Gd4Pd3Bi8 (P-4m2)

The starting structure is that of Ce4Pd3Bi8 (P-4m2), with Ce replaced by Gd.

VASP relaxed the atoms and the lattice in PBE+U, with PBE PAW potentials (Pd, Gd, Bi), a 520 eV cutoff, Gaussian smearing of 0.1 eV, U = 6 eV on Gd f and 6×6×2 k-points along the computed cell's own vectors. The spins are collinear and spin–orbit coupling is left out, so no moment has an orbital part. An atom's moment is the part within a sphere round it, so the atoms' moments needn't add up to the cell's. In a test, a search of spin orders like the one below ended with antiparallel spins for three in four known antiferromagnets, and with parallel ones for seven in eight ferromagnets.

Computing times, on virtual CPUs of a shared server
Method | k-points | Work | Runs | Total CPU time
PBE+U (VASP) | 6×6×2 | 1 cell of 15 atoms, relaxed | 6 | 15 h
A total includes any relaxation, mostly from another method's geometry, and further runs for band edges, spin states, other properties or references, whose cells and meshes can differ.

The PBE+U formation energy is against the pure elements, each relaxed by the same method, and has no fitted corrections. In a test on known compounds, such values lay typically 0.05 eV per atom from measured enthalpies, and over 0.18 in one case of ten. It doesn't show whether the crystal is stable against other compounds.

The crystal is tetragonal (P-4m2). Its 15-atom cell in extended XYZ format, in Å:
15
Lattice="4.6515 0 0 0 4.6515 0 0 0 19.001" pbc="T T T"
Pd 2.326 2.326 9.5
Pd 0 0 0
Pd 0 0 9.5
Gd 2.326 0 2.096
Gd 2.326 0 11.691
Gd 0 2.326 16.905
Gd 0 2.326 7.31
Bi 2.326 0 17.505
Bi 2.326 0 7.858
Bi 0 2.326 1.496
Bi 0 2.326 11.143
Bi 2.326 2.326 14.298
Bi 2.326 2.326 4.703
Bi 0 0 14.293
Bi 0 0 4.708

Spin moments in μB, in the same order of atoms:
PBE+U: 0.00 0.00 0.00 6.93 6.93 −6.93 −6.93 0.05 0.04 −0.05 −0.04 −0.01 0.01 0.00 0.00

Property | Method and value
Net spin moment of the 15-atom cell | PBE+U gives 0.00 μB
Formation energy | PBE+U gives −0.606 eV/atom
Volume | PBE+U gives 27.41 Å³ per atom

In PBE+U the state given has antiparallel spins that cancel, and no gap or one of under 0.1 eV. Its spins started with sizes of 7 μB on Gd. The crystal was first relaxed from a start with parallel spins, and two other patterns of signs were then tried at that geometry. The lower lay 6 meV per atom of Gd below the first state, so it was relaxed in its turn and is the one given. The first had parallel spins, with a net moment of 28.69 μB for this cell. So small a difference leaves the true order open. The relaxation kept the symmetry of the atoms and their starting spins. Any distortions of under 0.02 Å were then averaged out.